Relaxed structures: Hf2ZrTaO8

One point defect at a time was put into Hf2ZrTaO8: O vacancy (site 2 of 6); O vacancy (site 6 of 6); Ta interstitial. The perfect cell has 24 atoms. Its lattice was held, and the atoms relaxed.

A neutral O vacancy (site 2 of 6) in Hf2ZrTaO8 (Amm2), 24-atom cell, relaxed in PBEsol:
23
Lattice="0 0 7.13 -7.1356 0 0 3.5678 -5.1075 -3.565" pbc="T T T"
O 0 -4.108 -1.783
O -3.568 -4.027 -1.783
Hf -1.707 -2.608 -1.783
Hf 1.707 -2.608 -1.783
O -1.586 -3.579 0.034
O 1.586 -3.579 0.034
O -5.32 -1.022 -0.029
O -1.816 -1.022 -0.029
Zr 0 -0.07 -0.006
Ta 0 -4.998 0.312
O -3.568 -4.074 1.783
Hf -5.289 -2.533 1.783
Hf -1.847 -2.533 1.783
O -3.568 -1.571 1.783
O 0 -1.573 1.783
Ta 0 -4.998 3.253
O -1.586 -3.579 3.531
O 1.586 -3.579 3.531
O -5.32 -1.022 3.594
O -1.816 -1.022 3.594
Zr 0 -0.07 3.572
O -3.568 -1.465 5.348
O 0 -1.503 5.348

A neutral O vacancy (site 6 of 6) in Hf2ZrTaO8 (Amm2), 24-atom cell, relaxed in PBEsol:
23
Lattice="0 0 7.13 -7.1356 0 0 3.5678 -5.1075 -3.565" pbc="T T T"
O -0.387 -4.225 -1.767
O -3.413 -3.953 -1.767
Hf -1.735 -2.6 -1.767
O 1.725 -3.627 -0.155
O -1.878 -1.039 -0.236
Zr 3.517 -5.093 0.03
O -1.724 -3.643 0.159
O -5.364 -1.093 0.209
O 0.345 -4.125 1.798
O -3.747 -3.989 1.798
Hf 1.782 -2.565 1.798
Hf -1.858 -2.52 1.798
O -3.486 -1.431 1.798
O -0.159 -1.447 1.798
O -1.724 -3.643 3.437
O -5.364 -1.093 3.387
Zr 3.517 -5.093 3.566
Ta -3.647 -0.03 3.668
O 1.725 -3.627 3.751
O -1.878 -1.039 3.833
Hf -5.162 -2.358 5.363
O 0.108 -1.489 5.363
Ta -3.647 -0.03 7.058

A neutral Ta interstitial in Hf2ZrTaO8 (Amm2), 24-atom cell, relaxed in PBEsol:
25
Lattice="0 0 7.13 -7.1356 0 0 3.5678 -5.1075 -3.565" pbc="T T T"
O -3.568 -3.731 -1.797
O 0 -3.888 -1.722
Ta 0 -5.052 0
O -1.816 -3.851 0
O 1.816 -3.851 0
Ta -3.568 -2.551 0
O -5.309 -1.33 0
O -1.827 -1.33 0
O 0 -3.888 1.722
O -3.568 -1.209 1.703
O 0 -1.213 1.693
O -3.568 -3.731 1.797
Hf -1.638 -2.557 1.921
Hf 1.638 -2.557 1.921
Ta 0 -5.058 3.565
Zr -3.568 -5.046 3.565
O -1.769 -3.925 3.565
O 1.769 -3.925 3.565
O -5.193 -1.261 3.565
O -1.942 -1.261 3.565
Zr 0 -0.225 3.565
Hf -1.638 -2.557 5.209
Hf 1.638 -2.557 5.209
O -3.568 -1.209 5.427
O 0 -1.213 5.437
